Relaxed structures: RuO2

In RuO2, every O atom was replaced by S or Se. Each began in the structure of RuO2, and the atoms and the lattice relaxed within its symmetry.

RuO2 (P42/mnm), relaxed in GAM (VASP):
{"group": "P4_2/mnm", "cell": {"a": 4.565, "c": 3.135}, "sites": [["O", "4f", 0.1952, 0.8048, 0.5], ["Ru", "2a", 0, 0, 0]]}

RuO2 (P42/mnm), relaxed in revTPSS (VASP):
{"group": "P4_2/mnm", "cell": {"a": 4.491, "c": 3.124}, "sites": [["O", "4f", 0.1942, 0.8058, 0.5], ["Ru", "2a", 0, 0, 0]]}

RuS2 (P42/mnm), unstable to distortion according to a learned potential, relaxed in GAM (VASP):
{"group": "P4_2/mnm", "cell": {"a": 5.388, "c": 3.65}, "sites": [["Ru", "2a", 0, 0, 0], ["S", "4f", 0.1912, 0.8088, 0.5]]}

RuS2 (P42/mnm), unstable to distortion according to a learned potential, relaxed in HSE12s (our DFT code):
{"group": "P4_2/mnm", "cell": {"a": 5.272, "c": 3.636}, "sites": [["Ru", "2a", 0, 0, 0], ["S", "4f", 0.1933, 0.8067, 0.5]]}

RuS2 (P42/mnm), unstable to distortion according to a learned potential, relaxed in WC (SIESTA):
{"group": "P4_2/mnm", "cell": {"a": 5.324, "c": 3.641}, "sites": [["Ru", "2a", 0, 0, 0], ["S", "4f", 0.1931, 0.8069, 0.5]]}

RuSe2 (P42/mnm), unstable to distortion according to a learned potential, relaxed in LDA (VASP):
{"group": "P4_2/mnm", "cell": {"a": 5.543, "c": 3.805}, "sites": [["Ru", "2a", 0, 0, 0], ["Se", "4f", 0.1926, 0.8074, 0.5]]}

RuSe2 (P42/mnm), unstable to distortion according to a learned potential, relaxed in GAM (VASP):
{"group": "P4_2/mnm", "cell": {"a": 5.729, "c": 3.89}, "sites": [["Ru", "2a", 0, 0, 0], ["Se", "4f", 0.1908, 0.8092, 0.5]]}

RuSe2 (P42/mnm), unstable to distortion according to a learned potential, relaxed in revTPSS (VASP):
{"group": "P4_2/mnm", "cell": {"a": 5.602, "c": 3.84}, "sites": [["Ru", "2a", 0, 0, 0], ["Se", "4f", 0.1925, 0.8075, 0.5]]}

RuSe2 (P42/mnm), unstable to distortion according to a learned potential, relaxed in HSE12s (our DFT code):
{"group": "P4_2/mnm", "cell": {"a": 5.566, "c": 3.82}, "sites": [["Ru", "2a", 0, 0, 0], ["Se", "4f", 0.1933, 0.8067, 0.5]]}

RuSe2 (P42/mnm), unstable to distortion according to a learned potential, relaxed in WC (SIESTA):
{"group": "P4_2/mnm", "cell": {"a": 5.647, "c": 3.835}, "sites": [["Ru", "2a", 0, 0, 0], ["Se", "4f", 0.194, 0.806, 0.5]]}
